Relaxed structures: CB4Cl6O

Hydrostatic pressure was applied to CB4Cl6O. The atoms and the lattice relaxed at each pressure.

CB4Cl6O (R3m), relaxed in LDA (VASP):
{"group": "R3m", "cell": {"a": 10.517, "c": 7.267}, "sites": [["B", "3a", 0, 0, 0.3048], ["B", "9b", 0.0883, 0.1767, 0.2331], ["C", "3a", 0, 0, 0.5078], ["Cl", "9b", 0.0117, 0.5059, 0.0565], ["Cl", "9b", 0.11, 0.22, 0.0005], ["O", "3a", 0, 0, 0.6648]]}

CB4Cl6O (R3m), at 1 GPa, relaxed in LDA (VASP):
{"group": "R3m", "cell": {"a": 10.311, "c": 7.115}, "sites": [["B", "3a", 0, 0, 0.3037], ["B", "9b", 0.0899, 0.1798, 0.232], ["C", "3a", 0, 0, 0.5107], ["Cl", "9b", 0.0073, 0.5036, 0.0603], ["Cl", "9b", 0.108, 0.554, 0.6618], ["O", "3a", 0, 0, 0.6708]]}

CB4Cl6O (R3m), at 2 GPa, relaxed in HSE06+D3 (VASP):
{"group": "R3m", "cell": {"a": 10.591, "c": 7.176}, "sites": [["B", "3a", 0, 0, 0.3002], ["B", "9b", 0.0884, 0.1769, 0.2321], ["C", "3a", 0, 0, 0.5084], ["Cl", "9b", 0.015, 0.5075, 0.0608], ["Cl", "9b", 0.1083, 0.5542, 0.6648], ["O", "3a", 0, 0, 0.6659]]}

CB4Cl6O (R3m), at 2 GPa, relaxed in rVV10 (our DFT code):
{"group": "R3m", "cell": {"a": 10.44, "c": 7.117}, "sites": [["B", "3a", 0, 0, 0.3012], ["B", "9b", 0.0899, 0.1798, 0.2315], ["C", "3a", 0, 0, 0.5116], ["Cl", "9b", 0.0086, 0.5043, 0.0635], ["Cl", "9b", 0.1043, 0.5521, 0.6596], ["O", "3a", 0, 0, 0.6714]]}

CB4Cl6O (R3m), at 2 GPa, relaxed in r2SCAN+D3(BJ) (our DFT code):
{"group": "R3m", "cell": {"a": 10.442, "c": 7.15}, "sites": [["B", "3a", 0, 0, 0.3016], ["B", "9b", 0.0894, 0.1789, 0.2319], ["C", "3a", 0, 0, 0.5103], ["Cl", "9b", 0.0103, 0.5051, 0.0616], ["Cl", "9b", 0.1066, 0.5533, 0.6624], ["O", "3a", 0, 0, 0.6678]]}

CB4Cl6O (R3m), at 2 GPa, relaxed in LDA (VASP):
{"group": "R3m", "cell": {"a": 10.181, "c": 7.008}, "sites": [["B", "3a", 0, 0, 0.3026], ["B", "9b", 0.0909, 0.1818, 0.2312], ["C", "3a", 0, 0, 0.5122], ["Cl", "9b", 0.005, 0.5025, 0.0635], ["Cl", "9b", 0.104, 0.552, 0.658], ["O", "3a", 0, 0, 0.6748]]}

CB4Cl6O (R3m), at 4 GPa, relaxed in HSE06+D3 (VASP):
{"group": "R3m", "cell": {"a": 10.325, "c": 6.972}, "sites": [["B", "3a", 0, 0, 0.2984], ["B", "9b", 0.0904, 0.1808, 0.2305], ["C", "3a", 0, 0, 0.5119], ["Cl", "9b", 0.01, 0.505, 0.0663], ["Cl", "9b", 0.1012, 0.5506, 0.6578], ["O", "3a", 0, 0, 0.6737]]}

CB4Cl6O (R3m), at 4 GPa, relaxed in rVV10 (our DFT code):
{"group": "R3m", "cell": {"a": 10.247, "c": 6.938}, "sites": [["B", "3a", 0, 0, 0.299], ["B", "9b", 0.0913, 0.1826, 0.2299], ["C", "3a", 0, 0, 0.5142], ["Cl", "9b", 0.0059, 0.503, 0.0688], ["Cl", "9b", 0.098, 0.549, 0.6534], ["O", "3a", 0, 0, 0.678]]}

CB4Cl6O (R3m), at 4 GPa, relaxed in r2SCAN+D3(BJ) (our DFT code):
{"group": "R3m", "cell": {"a": 10.225, "c": 6.97}, "sites": [["B", "3a", 0, 0, 0.2998], ["B", "9b", 0.091, 0.182, 0.2305], ["C", "3a", 0, 0, 0.513], ["Cl", "9b", 0.0067, 0.5033, 0.0667], ["Cl", "9b", 0.1003, 0.5502, 0.6563], ["O", "3a", 0, 0, 0.6745]]}

CB4Cl6O (R3m), at 4 GPa, relaxed in LDA (VASP):
{"group": "R3m", "cell": {"a": 10.006, "c": 6.829}, "sites": [["B", "3a", 0, 0, 0.2997], ["B", "9b", 0.0923, 0.1846, 0.2296], ["C", "3a", 0, 0, 0.5142], ["Cl", "9b", 0.0028, 0.5014, 0.0696], ["Cl", "9b", 0.097, 0.5485, 0.6518], ["O", "3a", 0, 0, 0.6808]]}
